Monoclinic In3AlB2As6 from first principles

In3AlB2As6 was built from InGaAs2 (R3m; itself made from InAs by substitution) by replacing Ga by B, then replacing 33.3% of the B by Al in an ordered pattern.

Method
LDA: plane-wave DFT (GPAW), gave the structure
HSE06: hybrid DFT (VASP), at the LDA geometry
MACE-MPA-0: machine-learned potential, relaxed for itself
r2SCAN: meta-GGA DFT (GPAW), at the LDA geometry

Computing times, on virtual CPUs of a shared server
Method | k-points | One run
LDA (GPAW) | 6×6×5 | 5 min on 8 CPUs
r2SCAN (GPAW) | 6×6×5 | 14 min on 8 CPUs
HSE06 (VASP) | 4×4×3 | not given
MACE-MPA-0 | n/a | under 1 s on 1 CPU
One run is the wall time to compute the 12-atom cell from scratch, at fixed geometry with those k-points, plus any analysis of its bands, orbitals and charges, which differs between methods.

Structure
data_In3AlB2As6
_symmetry_space_group_name_H-M 'Cm'
_symmetry_Int_Tables_number 8
_cell_length_a 6.728
_cell_length_b 11.664
_cell_length_c 6.874
_cell_angle_alpha 90
_cell_angle_beta 108.92
_cell_angle_gamma 90
loop_
_atom_site_label
_atom_site_fract_x
_atom_site_fract_y
_atom_site_fract_z
Al1 0.7085 0 0.1259
B1 0.2124 0.1659 0.1283
As1 0.3631 0.3128 0.0312
As2 0.3091 0 0.0292
As3 0.8233 0 0.4902
As4 0.3155 0.1645 0.4444
In1 0.207 0.3248 0.6326
In2 0.2133 0 0.6317

Al has 4 As at 2.37 to 2.59 Å; In has 4 As at 2.48 to 2.60 Å; B has 4 As at 2.06 to 2.24 Å.

Properties
Band gap (eV): LDA gives 0.00, HSE06 gives 0.58, r2SCAN gives 0.27
Formation energy (eV/atom): LDA gives 0.057, MACE-MPA-0 gives 0.070
Volume per atom (Å³): LDA gives 21.26, MACE-MPA-0 gives 23.15
Bulk modulus (GPa): MACE-MPA-0 gives 59

It has no band gap in LDA.

Stability
At 0 K, MACE-MPA-0 finds no imaginary vibration in a supercell of 48 atoms. In LDA it is unstable against its elements.